Relaxed structures: Cd4SeTe3

In Cd4SeTe3, one Se atom in 4 was replaced by P or Sb. All runs used one cell of 32 atoms, in which the atoms and the lattice relaxed.

Cd4SeTe3 (R3m), relaxed in r2SCAN (VASP):
{"group": "R3m", "cell": {"a": 4.566, "c": 44.688}, "sites": [["Cd", "3a", 0, 0, 0.2464], ["Cd", "3a", 0, 0, 0.5037], ["Cd", "3a", 0, 0, 0.7511], ["Cd", "3a", 0, 0, 0.9987], ["Se", "3a", 0, 0, 0.1868], ["Te", "3a", 0, 0, 0.4401], ["Te", "3a", 0, 0, 0.6878], ["Te", "3a", 0, 0, 0.9353]]}

P substituting for Se in Cd4SeTe3 (R3m), 1 in 4, relaxed in r2SCAN (VASP):
{"group": "R3m", "cell": {"a": 9.062, "c": 44.925}, "sites": [["Cd", "3a", 0, 0, 0.2426], ["Cd", "3a", 0, 0, 0.5048], ["Cd", "3a", 0, 0, 0.751], ["Cd", "3a", 0, 0, 0.9977], ["Cd", "9b", 0.0002, 0.5001, 0.9982], ["Cd", "9b", 0.0017, 0.5008, 0.7513], ["Cd", "9b", 0.0023, 0.5012, 0.245], ["Cd", "9b", 0.1772, 0.3544, 0.8388], ["P", "3a", 0, 0, 0.1872], ["Se", "9b", 0.1678, 0.3356, 0.5197], ["Te", "3a", 0, 0, 0.4406], ["Te", "3a", 0, 0, 0.6881], ["Te", "3a", 0, 0, 0.935], ["Te", "9b", 0.0006, 0.5003, 0.6881], ["Te", "9b", 0.0013, 0.5006, 0.441], ["Te", "9b", 0.0021, 0.501, 0.9356]]}

P substituting for Se in Cd4SeTe3 (R3m), 1 in 4, relaxed in PBEsol (GPAW):
{"group": "R3m", "cell": {"a": 8.946, "c": 44.332}, "sites": [["Cd", "3a", 0, 0, 0.0023], ["Cd", "3a", 0, 0, 0.2491], ["Cd", "3a", 0, 0, 0.4953], ["Cd", "3a", 0, 0, 0.7572], ["Cd", "9b", 0.0204, 0.5102, 0.4947], ["Cd", "9b", 0.1668, 0.3336, 0.3351], ["Cd", "9b", 0.1676, 0.3352, 0.582], ["Cd", "9b", 0.1679, 0.3357, 0.0881], ["P", "3a", 0, 0, 0.8128], ["Se", "9b", 0.0026, 0.5013, 0.8137], ["Te", "3a", 0, 0, 0.0649], ["Te", "3a", 0, 0, 0.312], ["Te", "3a", 0, 0, 0.5594], ["Te", "9b", 0.167, 0.3339, 0.6452], ["Te", "9b", 0.1674, 0.3348, 0.8924], ["Te", "9b", 0.1678, 0.3357, 0.3977]]}

P substituting for Se in Cd4SeTe3 (R3m), 1 in 4, relaxed in PBE+D3(BJ) (CP2K):
{"group": "R3m", "cell": {"a": 9.051, "c": 44.932}, "sites": [["Cd", "3a", 0, 0, 0.0026], ["Cd", "3a", 0, 0, 0.2491], ["Cd", "3a", 0, 0, 0.4951], ["Cd", "3a", 0, 0, 0.7574], ["Cd", "9b", 0.0205, 0.5102, 0.4944], ["Cd", "9b", 0.1669, 0.3339, 0.3352], ["Cd", "9b", 0.1677, 0.3355, 0.582], ["Cd", "9b", 0.1681, 0.3361, 0.0885], ["P", "3a", 0, 0, 0.8128], ["Se", "9b", 0.0027, 0.5014, 0.8139], ["Te", "3a", 0, 0, 0.0652], ["Te", "3a", 0, 0, 0.312], ["Te", "3a", 0, 0, 0.5593], ["Te", "9b", 0.1671, 0.3343, 0.6451], ["Te", "9b", 0.1675, 0.3349, 0.8921], ["Te", "9b", 0.1679, 0.3358, 0.3977]]}

Sb substituting for Se in Cd4SeTe3 (R3m), 1 in 4, relaxed in r2SCAN (VASP):
{"group": "R3m", "cell": {"a": 9.171, "c": 44.754}, "sites": [["Cd", "3a", 0, 0, 0.2491], ["Cd", "3a", 0, 0, 0.5035], ["Cd", "3a", 0, 0, 0.7503], ["Cd", "3a", 0, 0, 0.9982], ["Cd", "9b", 0.0007, 0.5004, 0.9992], ["Cd", "9b", 0.0011, 0.5005, 0.7513], ["Cd", "9b", 0.004, 0.502, 0.5039], ["Cd", "9b", 0.1667, 0.3334, 0.5791], ["Sb", "3a", 0, 0, 0.1871], ["Se", "9b", 0.0005, 0.5002, 0.1865], ["Te", "3a", 0, 0, 0.4398], ["Te", "3a", 0, 0, 0.6873], ["Te", "3a", 0, 0, 0.9349], ["Te", "9b", 0.0009, 0.5004, 0.6877], ["Te", "9b", 0.0026, 0.5013, 0.4395], ["Te", "9b", 0.1685, 0.337, 0.2693]]}

Sb substituting for Se in Cd4SeTe3 (R3m), 1 in 4, relaxed in PBEsol (GPAW):
{"group": "R3m", "cell": {"a": 9.053, "c": 44.152}, "sites": [["Cd", "3a", 0, 0, 0.0017], ["Cd", "3a", 0, 0, 0.2498], ["Cd", "3a", 0, 0, 0.4965], ["Cd", "3a", 0, 0, 0.7509], ["Cd", "9b", 0.0001, 0.5, 0.7541], ["Cd", "9b", 0.167, 0.334, 0.3341], ["Cd", "9b", 0.1672, 0.3345, 0.582], ["Cd", "9b", 0.1687, 0.3374, 0.8295], ["Sb", "3a", 0, 0, 0.8129], ["Se", "9b", 0.1668, 0.3336, 0.1469], ["Te", "3a", 0, 0, 0.065], ["Te", "3a", 0, 0, 0.3128], ["Te", "3a", 0, 0, 0.5603], ["Te", "9b", 0.0034, 0.5017, 0.064], ["Te", "9b", 0.1671, 0.3342, 0.6456], ["Te", "9b", 0.168, 0.336, 0.8938]]}

Sb substituting for Se in Cd4SeTe3 (R3m), 1 in 4, relaxed in PBE+D3(BJ) (CP2K):
{"group": "R3m", "cell": {"a": 9.164, "c": 44.717}, "sites": [["Cd", "3a", 0, 0, 0.0019], ["Cd", "3a", 0, 0, 0.2499], ["Cd", "3a", 0, 0, 0.4965], ["Cd", "3a", 0, 0, 0.7508], ["Cd", "9b", 0, 0.5, 0.7544], ["Cd", "9b", 0.1672, 0.3345, 0.3342], ["Cd", "9b", 0.1675, 0.3351, 0.5819], ["Cd", "9b", 0.1689, 0.3377, 0.8291], ["Sb", "3a", 0, 0, 0.8129], ["Se", "9b", 0.167, 0.334, 0.1471], ["Te", "3a", 0, 0, 0.0652], ["Te", "3a", 0, 0, 0.3129], ["Te", "3a", 0, 0, 0.5603], ["Te", "9b", 0.0039, 0.502, 0.064], ["Te", "9b", 0.1673, 0.3345, 0.6455], ["Te", "9b", 0.1681, 0.3363, 0.8936]]}
